Relaxed structures: GaAlSb2

Shear strain was applied to GaAlSb2 between [100] and [010]. The strain is the decrease of the right angle between them, in hundredths of a radian. Indices refer to the conventional cell of the ordered crystal (Cm). On the cubic axes of the simpler crystal in which Al and Ga aren't told apart, [010] is of the type <110> and [100] is of the type <332>. Only the atoms relaxed in the strained cells.

GaAlSb2 (Cm), +2.25% shear strain between [100] and [010], relaxed in PBE (GPAW):
8
Lattice="7.2607 -2.1162 0.0002 7.3102 2.2801 0.0002 -1.3295 -0.015 7.49" pbc="T T T"
Al 7.26 -2.111 0.002
Sb 7.95 0.086 1.404
Ga 10.598 0.124 1.876
Sb 3.974 0.042 3.277
Ga 6.622 0.078 3.74
Sb -0.006 -0.005 5.147
Al 2.643 0.033 5.619
Sb 10.59 0.114 7.023

GaAlSb2 (Cm), +4.5% shear strain between [100] and [010], relaxed in PBE (GPAW):
8
Lattice="7.236 -2.0342 0.0002 7.3349 2.3621 0.0002 -1.3295 -0.0299 7.49" pbc="T T T"
Al 7.235 -2.024 0.002
Sb 7.95 0.172 1.404
Ga 10.598 0.248 1.876
Sb 3.974 0.084 3.278
Ga 6.622 0.155 3.74
Sb -0.006 -0.011 5.147
Al 2.643 0.066 5.619
Sb 10.59 0.227 7.023

GaAlSb2 (Cm), +6.75% shear strain between [100] and [010], relaxed in PBE (GPAW):
8
Lattice="7.2112 -1.9523 0.0002 7.3596 2.4441 0.0002 -1.3295 -0.0449 7.49" pbc="T T T"
Al 7.21 -1.937 0.002
Sb 7.95 0.259 1.403
Ga 10.597 0.373 1.876
Sb 3.974 0.125 3.278
Ga 6.622 0.233 3.74
Sb -0.005 -0.016 5.148
Al 2.643 0.1 5.619
Sb 10.59 0.341 7.023
